Relaxed structures: Fe2Ir4Ni3

In Fe2Ir4Ni3, every Ni atom was replaced by Cu, Pt or Au. Each began in the structure of Fe2Ir4Ni3, and the atoms and the lattice relaxed within its symmetry.

Fe2Ir4Pt3 (C2/m), held on the lattice of Fe2Ir4Ni3, spin-polarized, relaxed in PBEsol:
{"group": "C2/m", "cell": {"a": 8.009, "b": 3.696, "c": 7.723, "beta": 106.04}, "sites": [["Fe", "4i", 0.1668, 0.5, 0.2193], ["Ir", "4i", 0.0034, 0, 0.6718], ["Ir", "4i", 0.1662, 0.5, 0.8892], ["Pt", "2a", 0, 0, 0], ["Pt", "4i", 0.1698, 0.5, 0.5568]]}
